Relaxed structures: Ba2ScTaO6

In Ba2ScTaO6, every Ba atom was replaced by Ca or Sr. Each began in the structure of Ba2ScTaO6, and the atoms and the lattice relaxed within its symmetry.

Ba2ScTaO6 (P4/mmm), relaxed in SOGGA (VASP):
{"group": "P4/mmm", "cell": {"a": 5.805, "c": 4.077}, "sites": [["Ba", "2f", 0, 0.5, 0], ["O", "1a", 0, 0, 0], ["O", "1c", 0.5, 0.5, 0], ["O", "4k", 0.26, 0.26, 0.5], ["Sc", "1b", 0, 0, 0.5], ["Ta", "1d", 0.5, 0.5, 0.5]]}

Ba2ScTaO6 (P4/mmm), relaxed in WC (Quantum ESPRESSO):
{"group": "P4/mmm", "cell": {"a": 5.816, "c": 4.085}, "sites": [["Ba", "2f", 0, 0.5, 0], ["O", "1a", 0, 0, 0], ["O", "1c", 0.5, 0.5, 0], ["O", "4k", 0.2604, 0.2604, 0.5], ["Sc", "1b", 0, 0, 0.5], ["Ta", "1d", 0.5, 0.5, 0.5]]}

Ba2ScTaO6 (P4/mmm), relaxed in LAK (VASP):
{"group": "P4/mmm", "cell": {"a": 5.896, "c": 4.144}, "sites": [["Ba", "2f", 0, 0.5, 0], ["O", "1a", 0, 0, 0], ["O", "1c", 0.5, 0.5, 0], ["O", "4k", 0.2617, 0.2617, 0.5], ["Sc", "1b", 0, 0, 0.5], ["Ta", "1d", 0.5, 0.5, 0.5]]}

Ca2ScTaO6 (P4/mmm), unstable to distortion according to a learned potential, relaxed in r2SCAN (VASP):
{"group": "P4/mmm", "cell": {"a": 5.681, "c": 4.011}, "sites": [["Ca", "2f", 0, 0.5, 0], ["O", "1a", 0, 0, 0], ["O", "1c", 0.5, 0.5, 0], ["O", "4k", 0.258, 0.258, 0.5], ["Sc", "1b", 0, 0, 0.5], ["Ta", "1d", 0.5, 0.5, 0.5]]}

Ca2ScTaO6 (P4/mmm), unstable to distortion according to a learned potential, relaxed in SOGGA (VASP):
{"group": "P4/mmm", "cell": {"a": 5.655, "c": 3.993}, "sites": [["Ca", "2f", 0, 0.5, 0], ["O", "1a", 0, 0, 0], ["O", "1c", 0.5, 0.5, 0], ["O", "4k", 0.2572, 0.2572, 0.5], ["Sc", "1b", 0, 0, 0.5], ["Ta", "1d", 0.5, 0.5, 0.5]]}

Ca2ScTaO6 (P4/mmm), unstable to distortion according to a learned potential, relaxed in WC (Quantum ESPRESSO):
{"group": "P4/mmm", "cell": {"a": 5.65, "c": 3.992}, "sites": [["Ca", "2f", 0, 0.5, 0], ["O", "1a", 0, 0, 0], ["O", "1c", 0.5, 0.5, 0], ["O", "4k", 0.2573, 0.2573, 0.5], ["Sc", "1b", 0, 0, 0.5], ["Ta", "1d", 0.5, 0.5, 0.5]]}

Ca2ScTaO6 (P4/mmm), unstable to distortion according to a learned potential, relaxed in LAK (VASP):
{"group": "P4/mmm", "cell": {"a": 5.709, "c": 4.034}, "sites": [["Ca", "2f", 0, 0.5, 0], ["O", "1a", 0, 0, 0], ["O", "1c", 0.5, 0.5, 0], ["O", "4k", 0.2583, 0.2583, 0.5], ["Sc", "1b", 0, 0, 0.5], ["Ta", "1d", 0.5, 0.5, 0.5]]}

Sr2ScTaO6 (P4/mmm), unstable to distortion according to a learned potential, relaxed in r2SCAN (VASP):
{"group": "P4/mmm", "cell": {"a": 5.748, "c": 4.05}, "sites": [["O", "1a", 0, 0, 0], ["O", "1c", 0.5, 0.5, 0], ["O", "4k", 0.2592, 0.2592, 0.5], ["Sc", "1b", 0, 0, 0.5], ["Sr", "2f", 0, 0.5, 0], ["Ta", "1d", 0.5, 0.5, 0.5]]}

Sr2ScTaO6 (P4/mmm), unstable to distortion according to a learned potential, relaxed in SOGGA (VASP):
{"group": "P4/mmm", "cell": {"a": 5.715, "c": 4.028}, "sites": [["O", "1a", 0, 0, 0], ["O", "1c", 0.5, 0.5, 0], ["O", "4k", 0.2583, 0.2583, 0.5], ["Sc", "1b", 0, 0, 0.5], ["Sr", "2f", 0, 0.5, 0], ["Ta", "1d", 0.5, 0.5, 0.5]]}

Sr2ScTaO6 (P4/mmm), unstable to distortion according to a learned potential, relaxed in WC (Quantum ESPRESSO):
{"group": "P4/mmm", "cell": {"a": 5.71, "c": 4.027}, "sites": [["O", "1a", 0, 0, 0], ["O", "1c", 0.5, 0.5, 0], ["O", "4k", 0.2584, 0.2584, 0.5], ["Sc", "1b", 0, 0, 0.5], ["Sr", "2f", 0, 0.5, 0], ["Ta", "1d", 0.5, 0.5, 0.5]]}

Sr2ScTaO6 (P4/mmm), unstable to distortion according to a learned potential, relaxed in LAK (VASP):
{"group": "P4/mmm", "cell": {"a": 5.779, "c": 4.078}, "sites": [["O", "1a", 0, 0, 0], ["O", "1c", 0.5, 0.5, 0], ["O", "4k", 0.2595, 0.2595, 0.5], ["Sc", "1b", 0, 0, 0.5], ["Sr", "2f", 0, 0.5, 0], ["Ta", "1d", 0.5, 0.5, 0.5]]}

Sr2ScTaO6 (P4/mmm), held on the lattice of Ba2ScTaO6, relaxed in SOGGA (VASP):
{"group": "P4/mmm", "cell": {"a": 5.805, "c": 4.077}, "sites": [["O", "1a", 0, 0, 0], ["O", "1c", 0.5, 0.5, 0], ["O", "4k", 0.2598, 0.2598, 0.5], ["Sc", "1b", 0, 0, 0.5], ["Sr", "2f", 0, 0.5, 0], ["Ta", "1d", 0.5, 0.5, 0.5]]}

Sr2ScTaO6 (P4/mmm), held on the lattice of Ba2ScTaO6, relaxed in WC (Quantum ESPRESSO):
{"group": "P4/mmm", "cell": {"a": 5.816, "c": 4.085}, "sites": [["O", "1a", 0, 0, 0], ["O", "1c", 0.5, 0.5, 0], ["O", "4k", 0.2601, 0.2601, 0.5], ["Sc", "1b", 0, 0, 0.5], ["Sr", "2f", 0, 0.5, 0], ["Ta", "1d", 0.5, 0.5, 0.5]]}

Sr2ScTaO6 (P4/mmm), held on the lattice of Ba2ScTaO6, relaxed in LAK (VASP):
{"group": "P4/mmm", "cell": {"a": 5.896, "c": 4.144}, "sites": [["O", "1a", 0, 0, 0], ["O", "1c", 0.5, 0.5, 0], ["O", "4k", 0.2614, 0.2614, 0.5], ["Sc", "1b", 0, 0, 0.5], ["Sr", "2f", 0, 0.5, 0], ["Ta", "1d", 0.5, 0.5, 0.5]]}
